Relaxed structures: SnGe

The amount of Si in strained SnGe was varied, by putting it in place of one Ge atom in cells of 36, 20 and 12 atoms. In each cell the atoms and the lattice normal to the strained plane relaxed.

SnGe (C2/m), under +4.5% of biaxial strain in the (010) plane, relaxed in PBEsol:
{"group": "C2/m", "cell": {"a": 6.405, "b": 5.176, "c": 6.282, "beta": 118.61}, "sites": [["Ge", "4i", 0.2351, 0.5, 0.1237], ["Sn", "4i", 0.2372, 0, 0.3314]]}

Si substituting for Ge in SnGe (C2/m), under +4.5% of biaxial strain in the (010) plane, 5.56% Si, relaxed in PBEsol:
36
Lattice="4.7487 2.8113 7.7028 -4.7487 -2.8113 7.7028 9.348 -5.6246 0" pbc="T T T"
Ge 9.394 -4.3 2.611
Sn 6.441 -4.148 2.562
Sn 2.923 -1.483 2.569
Ge -0.013 -1.319 2.601
Sn 4.454 -4.293 5.141
Ge 1.522 -4.135 5.13
Ge 7.803 -4.141 5.134
Ge 1.533 -1.486 5.125
Ge 7.836 -1.493 5.128
Sn -1.412 -1.335 5.135
Sn 4.899 -1.329 5.145
Sn 10.708 -4.292 5.238
Sn 5.956 -7.102 7.703
Ge 3.054 -6.947 7.703
Ge 3.072 -4.302 7.703
Si 9.305 -4.308 7.703
Sn 0.151 -4.131 7.703
Sn 6.468 -4.148 7.703
Sn 2.902 -1.479 7.703
Sn 9.205 -1.533 7.703
Ge -0.035 -1.253 7.703
Ge 6.276 -1.33 7.703
Ge 6.317 1.318 7.703
Sn 3.416 1.48 7.703
Sn 10.708 -4.292 10.168
Sn 4.454 -4.293 10.265
Ge 1.522 -4.135 10.276
Ge 7.803 -4.141 10.272
Ge 1.533 -1.486 10.281
Ge 7.836 -1.493 10.277
Sn -1.412 -1.335 10.27
Sn 4.899 -1.329 10.261
Ge 9.394 -4.3 12.795
Sn 6.441 -4.148 12.843
Sn 2.923 -1.483 12.837
Ge -0.013 -1.319 12.805

Si substituting for Ge in SnGe (C2/m), under +4.5% of biaxial strain in the (010) plane, 10% Si, relaxed in PBEsol:
20
Lattice="6.2492 0.0073 5.0673 -3.2483 -5.6153 5.115 1.5821 -2.8239 -7.6692" pbc="T T T"
Ge 1.612 -4.153 -5.043
Sn -0.238 -7.107 -2.572
Si 2.97 -4.307 -2.6
Sn 0.115 -4.134 -2.568
Sn 4.454 -4.272 -0.124
Ge -1.715 -7.13 -0.049
Sn 1.669 -6.965 -0.02
Ge 1.568 -4.142 -0.041
Ge 1.556 -1.495 0.009
Sn 4.844 -1.291 0.001
Sn -0.293 -7.155 2.548
Ge 3.036 -4.315 2.468
Sn 0.128 -4.164 2.514
Ge 6.315 -1.299 2.516
Ge 3.078 -6.952 2.586
Sn 2.913 -1.49 2.636
Sn 4.408 -4.296 5.084
Ge 1.515 -4.043 5.09
Sn 4.91 -1.338 5.068
Ge 2.984 -4.271 7.629

Si substituting for Ge in SnGe (C2/m), under +4.5% of biaxial strain in the (010) plane, 16.7% Si, relaxed in PBEsol:
12
Lattice="-6.2818 0.0007 0 3.0662 -5.6239 0 -1.5331 2.812 7.627" pbc="T T T"
Sn -1.847 -4.345 0
Ge 1.544 -4.07 0
Si -4.798 -1.501 0
Sn -1.311 -1.324 0
Sn -3.352 -1.485 2.429
Sn 0.099 -4.144 2.517
Ge -3.195 -4.3 2.61
Ge 0.008 -1.321 2.598
Ge -4.728 -1.488 5.017
Ge -1.525 1.491 5.029
Sn -1.434 -1.332 5.11
Sn -4.885 1.327 5.198
